Relaxed structures: V4ZnGeC2

In V4ZnGeC2, every V atom was replaced by Mo, Ta or W. Each began in the structure of V4ZnGeC2, and the atoms and the lattice relaxed within its symmetry.

V4ZnGeC2 (P-6m2), relaxed in LDA (GPAW):
{"group": "P-6m2", "cell": {"a": 2.907, "c": 12.351}, "sites": [["C", "2i", "2/3", "1/3", 0.2528], ["Ge", "1d", "1/3", "2/3", 0.5], ["V", "2g", 0, 0, 0.3412], ["V", "2h", "1/3", "2/3", 0.1689], ["Zn", "1a", 0, 0, 0]]}

V4ZnGeC2 (P-6m2), relaxed in rSCAN (GPAW):
{"group": "P-6m2", "cell": {"a": 2.954, "c": 12.511}, "sites": [["C", "2i", "2/3", "1/3", 0.254], ["Ge", "1d", "1/3", "2/3", 0.5], ["V", "2g", 0, 0, 0.3422], ["V", "2h", "1/3", "2/3", 0.1707], ["Zn", "1a", 0, 0, 0]]}

V4ZnGeC2 (P-6m2), relaxed in TM (VASP):
{"group": "P-6m2", "cell": {"a": 2.938, "c": 12.531}, "sites": [["C", "2i", "2/3", "1/3", 0.2533], ["Ge", "1d", "1/3", "2/3", 0.5], ["V", "2g", 0, 0, 0.3421], ["V", "2h", "1/3", "2/3", 0.1692], ["Zn", "1a", 0, 0, 0]]}

Mo4ZnGeC2 (P-6m2), relaxed in PBEsol (our DFT code):
{"group": "P-6m2", "cell": {"a": 3.056, "c": 12.842}, "sites": [["C", "2i", "2/3", "1/3", 0.2527], ["Ge", "1d", "1/3", "2/3", 0.5], ["Mo", "2g", 0, 0, 0.3447], ["Mo", "2h", "1/3", "2/3", 0.1663], ["Zn", "1a", 0, 0, 0]]}

Mo4ZnGeC2 (P-6m2), relaxed in LDA (GPAW):
{"group": "P-6m2", "cell": {"a": 3.037, "c": 12.684}, "sites": [["C", "2i", "2/3", "1/3", 0.2519], ["Ge", "1d", "1/3", "2/3", 0.5], ["Mo", "2g", 0, 0, 0.3442], ["Mo", "2h", "1/3", "2/3", 0.165], ["Zn", "1a", 0, 0, 0]]}

Mo4ZnGeC2 (P-6m2), relaxed in rSCAN (GPAW):
{"group": "P-6m2", "cell": {"a": 3.081, "c": 12.808}, "sites": [["C", "2i", "2/3", "1/3", 0.2531], ["Ge", "1d", "1/3", "2/3", 0.5], ["Mo", "2g", 0, 0, 0.3455], ["Mo", "2h", "1/3", "2/3", 0.1672], ["Zn", "1a", 0, 0, 0]]}

Mo4ZnGeC2 (P-6m2), relaxed in TM (VASP):
{"group": "P-6m2", "cell": {"a": 3.058, "c": 12.928}, "sites": [["C", "2i", "2/3", "1/3", 0.2528], ["Ge", "1d", "1/3", "2/3", 0.5], ["Mo", "2g", 0, 0, 0.345], ["Mo", "2h", "1/3", "2/3", 0.166], ["Zn", "1a", 0, 0, 0]]}

Ta4ZnGeC2 (P-6m2), relaxed in PBEsol (our DFT code):
{"group": "P-6m2", "cell": {"a": 3.152, "c": 13.011}, "sites": [["C", "2i", "2/3", "1/3", 0.2545], ["Ge", "1d", "1/3", "2/3", 0.5], ["Ta", "2g", 0, 0, 0.3471], ["Ta", "2h", "1/3", "2/3", 0.1654], ["Zn", "1a", 0, 0, 0]]}

Ta4ZnGeC2 (P-6m2), relaxed in LDA (GPAW):
{"group": "P-6m2", "cell": {"a": 3.129, "c": 12.886}, "sites": [["C", "2i", "2/3", "1/3", 0.2535], ["Ge", "1d", "1/3", "2/3", 0.5], ["Ta", "2g", 0, 0, 0.3464], ["Ta", "2h", "1/3", "2/3", 0.1641], ["Zn", "1a", 0, 0, 0]]}

Ta4ZnGeC2 (P-6m2), relaxed in rSCAN (GPAW):
{"group": "P-6m2", "cell": {"a": 3.179, "c": 12.958}, "sites": [["C", "2i", "2/3", "1/3", 0.2555], ["Ge", "1d", "1/3", "2/3", 0.5], ["Ta", "2g", 0, 0, 0.3486], ["Ta", "2h", "1/3", "2/3", 0.1663], ["Zn", "1a", 0, 0, 0]]}

Ta4ZnGeC2 (P-6m2), relaxed in TM (VASP):
{"group": "P-6m2", "cell": {"a": 3.147, "c": 13.095}, "sites": [["C", "2i", "2/3", "1/3", 0.2543], ["Ge", "1d", "1/3", "2/3", 0.5], ["Ta", "2g", 0, 0, 0.347], ["Ta", "2h", "1/3", "2/3", 0.1651], ["Zn", "1a", 0, 0, 0]]}

W4ZnGeC2 (P-6m2), relaxed in PBEsol (our DFT code):
{"group": "P-6m2", "cell": {"a": 3.059, "c": 12.875}, "sites": [["C", "2i", "2/3", "1/3", 0.2536], ["Ge", "1d", "1/3", "2/3", 0.5], ["W", "2g", 0, 0, 0.3454], ["W", "2h", "1/3", "2/3", 0.1654], ["Zn", "1a", 0, 0, 0]]}

W4ZnGeC2 (P-6m2), relaxed in LDA (GPAW):
{"group": "P-6m2", "cell": {"a": 3.04, "c": 12.733}, "sites": [["C", "2i", "2/3", "1/3", 0.2528], ["Ge", "1d", "1/3", "2/3", 0.5], ["W", "2g", 0, 0, 0.3448], ["W", "2h", "1/3", "2/3", 0.1643], ["Zn", "1a", 0, 0, 0]]}

W4ZnGeC2 (P-6m2), relaxed in rSCAN (GPAW):
{"group": "P-6m2", "cell": {"a": 3.08, "c": 12.833}, "sites": [["C", "2i", "2/3", "1/3", 0.2541], ["Ge", "1d", "1/3", "2/3", 0.5], ["W", "2g", 0, 0, 0.3462], ["W", "2h", "1/3", "2/3", 0.1664], ["Zn", "1a", 0, 0, 0]]}

W4ZnGeC2 (P-6m2), relaxed in TM (VASP):
{"group": "P-6m2", "cell": {"a": 3.057, "c": 12.953}, "sites": [["C", "2i", "2/3", "1/3", 0.2537], ["Ge", "1d", "1/3", "2/3", 0.5], ["W", "2g", 0, 0, 0.3457], ["W", "2h", "1/3", "2/3", 0.1652], ["Zn", "1a", 0, 0, 0]]}

Ta4ZnGeC2 (P-6m2), held on the lattice of V4ZnGeC2, relaxed in r2SCAN (our DFT code):
{"group": "P-6m2", "cell": {"a": 2.951, "c": 12.527}, "sites": [["C", "2i", "2/3", "1/3", 0.2505], ["Ge", "1d", "1/3", "2/3", 0.5], ["Ta", "2g", 0, 0, 0.348], ["Ta", "2h", "1/3", "2/3", 0.1562], ["Zn", "1a", 0, 0, 0]]}

Ta4ZnGeC2 (P-6m2), held on the lattice of V4ZnGeC2, relaxed in PBEsol (our DFT code):
{"group": "P-6m2", "cell": {"a": 2.929, "c": 12.488}, "sites": [["C", "2i", "2/3", "1/3", 0.25], ["Ge", "1d", "1/3", "2/3", 0.5], ["Ta", "2g", 0, 0, 0.3473], ["Ta", "2h", "1/3", "2/3", 0.1558], ["Zn", "1a", 0, 0, 0]]}

Ta4ZnGeC2 (P-6m2), held on the lattice of V4ZnGeC2, relaxed in LDA (GPAW):
{"group": "P-6m2", "cell": {"a": 2.907, "c": 12.351}, "sites": [["C", "2i", "2/3", "1/3", 0.2494], ["Ge", "1d", "1/3", "2/3", 0.5], ["Ta", "2g", 0, 0, 0.3469], ["Ta", "2h", "1/3", "2/3", 0.1549], ["Zn", "1a", 0, 0, 0]]}

Ta4ZnGeC2 (P-6m2), held on the lattice of V4ZnGeC2, relaxed in rSCAN (GPAW):
{"group": "P-6m2", "cell": {"a": 2.954, "c": 12.511}, "sites": [["C", "2i", "2/3", "1/3", 0.2505], ["Ge", "1d", "1/3", "2/3", 0.5], ["Ta", "2g", 0, 0, 0.3479], ["Ta", "2h", "1/3", "2/3", 0.1562], ["Zn", "1a", 0, 0, 0]]}

Ta4ZnGeC2 (P-6m2), held on the lattice of V4ZnGeC2, relaxed in TM (VASP):
{"group": "P-6m2", "cell": {"a": 2.937, "c": 12.529}, "sites": [["C", "2i", "2/3", "1/3", 0.2501], ["Ge", "1d", "1/3", "2/3", 0.5], ["Ta", "2g", 0, 0, 0.3473], ["Ta", "2h", "1/3", "2/3", 0.156], ["Zn", "1a", 0, 0, 0]]}
